Relaxed structures: Y2AlSi2

Films of Y2AlSi2 with (100) faces were cut to different thicknesses. Each has the bulk's composition, and bare surfaces. The in-plane lattice was held at the bulk's, and all atoms relaxed.

Y2AlSi2 (Immm), relaxed in PBE:
{"group": "Immm", "cell": {"a": 4.08, "b": 5.732, "c": 8.737}, "sites": [["Al", "2a", 0, 0, 0], ["Si", "4h", 0, 0.2107, 0.5], ["Y", "4j", 0, 0.5, 0.2107]]}

The (100) surface of Y2AlSi2 (Immm), 6.1 Å film, relaxed in PBE:
15
Lattice="5.7322 0 0 0 8.7367 0 0 0 17.0799" pbc="T T F"
Si 1.65 0 6.527
Si 4.082 0 6.527
Y 0 2.494 6.508
Al 2.866 4.368 6.455
Y 0 6.243 6.508
Al 0 0 8.54
Y 2.866 1.829 8.54
Si 1.234 4.368 8.54
Si 4.498 4.368 8.54
Y 2.866 6.907 8.54
Si 1.65 0 10.553
Si 4.082 0 10.553
Y 0 2.494 10.572
Al 2.866 4.368 10.625
Y 0 6.243 10.572

The (100) surface of Y2AlSi2 (Immm), 6.1 Å film, relaxed in r2SCAN:
15
Lattice="5.7101 0 0 0 8.75 0 0 0 17.0799" pbc="T T F"
Si 1.654 0 6.529
Si 4.056 0 6.529
Y 0 2.48 6.494
Al 2.855 4.375 6.478
Y 0 6.27 6.494
Al 0 0 8.54
Y 2.855 1.828 8.54
Si 1.224 4.375 8.54
Si 4.486 4.375 8.54
Y 2.855 6.922 8.54
Si 1.654 0 10.551
Si 4.056 0 10.551
Y 0 2.48 10.586
Al 2.855 4.375 10.602
Y 0 6.27 10.586

The (100) surface of Y2AlSi2 (Immm), 8.2 Å film, relaxed in PBE:
20
Lattice="5.7322 0 0 0 8.7367 0 0 0 19.1198" pbc="T T F"
Al 2.866 4.368 6.406
Si 1.649 0 6.528
Si 4.083 0 6.528
Y 0 2.419 6.484
Y 0 6.318 6.484
Si 1.226 4.368 8.414
Si 4.506 4.368 8.414
Al 0 0 8.553
Y 2.866 1.804 8.55
Y 2.866 6.933 8.55
Y 0 2.565 10.57
Al 2.866 4.368 10.566
Y 0 6.172 10.57
Si 1.64 0 10.705
Si 4.092 0 10.705
Y 2.866 1.95 12.635
Si 1.217 4.368 12.592
Si 4.515 4.368 12.592
Y 2.866 6.787 12.635
Al 0 0 12.713

The (100) surface of Y2AlSi2 (Immm), 8.2 Å film, relaxed in r2SCAN:
20
Lattice="5.7101 0 0 0 8.75 0 0 0 19.1198" pbc="T T F"
Al 2.855 4.375 6.429
Si 1.651 0 6.539
Si 4.059 0 6.539
Y 0 2.402 6.475
Y 0 6.348 6.475
Si 1.216 4.375 8.409
Si 4.494 4.375 8.409
Al 0 0 8.552
Y 2.855 1.805 8.554
Y 2.855 6.946 8.554
Y 0 2.571 10.566
Al 2.855 4.375 10.568
Y 0 6.18 10.566
Si 1.639 0 10.711
Si 4.071 0 10.711
Y 2.855 1.973 12.645
Si 1.204 4.375 12.581
Si 4.506 4.375 12.581
Y 2.855 6.777 12.645
Al 0 0 12.691

The (100) surface of Y2AlSi2 (Immm), 10.2 Å film, relaxed in PBE:
25
Lattice="5.7322 0 0 0 8.7367 0 0 0 21.1598" pbc="T T F"
Si 1.658 0 6.533
Si 4.074 0 6.533
Y 0 2.438 6.514
Al 2.866 4.368 6.459
Y 0 6.298 6.514
Al 0 0 8.54
Y 2.866 1.835 8.548
Si 1.215 4.368 8.454
Si 4.517 4.368 8.454
Y 2.866 6.902 8.548
Si 1.655 0 10.58
Si 4.077 0 10.58
Y 0 2.561 10.58
Al 2.866 4.368 10.58
Y 0 6.176 10.58
Al 0 0 12.619
Y 2.866 1.835 12.612
Y 2.866 6.902 12.612
Si 1.215 4.368 12.706
Si 4.517 4.368 12.706
Si 1.658 0 14.627
Si 4.074 0 14.627
Y 0 2.438 14.646
Y 0 6.298 14.646
Al 2.866 4.368 14.701

The (100) surface of Y2AlSi2 (Immm), 10.2 Å film, relaxed in r2SCAN:
25
Lattice="5.7101 0 0 0 8.75 0 0 0 21.1598" pbc="T T F"
Si 1.658 0 6.544
Si 4.052 0 6.544
Y 0 2.426 6.51
Al 2.855 4.375 6.481
Y 0 6.324 6.51
Al 0 0 8.544
Si 1.208 4.375 8.451
Si 4.502 4.375 8.451
Y 2.855 1.836 8.551
Y 2.855 6.914 8.551
Si 1.649 0 10.58
Si 4.061 0 10.58
Y 0 2.565 10.58
Al 2.855 4.375 10.58
Y 0 6.185 10.58
Al 0 0 12.616
Y 2.855 1.836 12.608
Y 2.855 6.914 12.608
Si 1.208 4.375 12.709
Si 4.502 4.375 12.709
Si 1.658 0 14.616
Si 4.052 0 14.616
Y 0 2.426 14.65
Al 2.855 4.375 14.679
Y 0 6.324 14.65

The (100) surface of Y2AlSi2 (Immm), 12.2 Å film, relaxed in PBE:
30
Lattice="5.7322 0 0 0 8.7367 0 0 0 23.1997" pbc="T T F"
Si 1.662 0 6.531
Si 4.07 0 6.531
Y 0 2.441 6.495
Al 2.866 4.368 6.454
Y 0 6.296 6.495
Si 1.214 4.368 8.445
Si 4.518 4.368 8.445
Al 0 0 8.541
Y 2.866 1.832 8.549
Y 2.866 6.904 8.549
Si 1.658 0 10.589
Si 4.074 0 10.589
Y 0 2.539 10.574
Al 2.866 4.368 10.561
Y 0 6.197 10.574
Al 0 0 12.639
Y 2.866 1.829 12.626
Si 1.208 4.368 12.611
Si 4.524 4.368 12.611
Y 2.866 6.908 12.626
Y 0 2.536 14.651
Al 2.866 4.368 14.659
Y 0 6.201 14.651
Si 1.652 0 14.755
Si 4.08 0 14.755
Al 0 0 16.746
Y 2.866 1.928 16.704
Si 1.204 4.368 16.669
Si 4.528 4.368 16.669
Y 2.866 6.809 16.704

The (100) surface of Y2AlSi2 (Immm), 12.2 Å film, relaxed in r2SCAN:
30
Lattice="5.7101 0 0 0 8.75 0 0 0 23.1997" pbc="T T F"
Si 1.662 0 6.543
Si 4.049 0 6.543
Y 0 2.428 6.495
Al 2.855 4.375 6.479
Y 0 6.322 6.495
Si 1.206 4.375 8.443
Si 4.504 4.375 8.443
Al 0 0 8.545
Y 2.855 1.832 8.554
Y 2.855 6.918 8.554
Si 1.654 0 10.593
Si 4.056 0 10.593
Y 0 2.544 10.571
Al 2.855 4.375 10.563
Y 0 6.207 10.571
Al 0 0 12.637
Y 2.855 1.832 12.629
Si 1.201 4.375 12.607
Si 4.509 4.375 12.607
Y 2.855 6.919 12.629
Y 0 2.543 14.646
Y 0 6.207 14.646
Al 2.855 4.375 14.654
Si 1.649 0 14.756
Si 4.061 0 14.756
Al 0 0 16.72
Y 2.855 1.947 16.705
Si 1.193 4.375 16.657
Si 4.517 4.375 16.657
Y 2.855 6.803 16.705
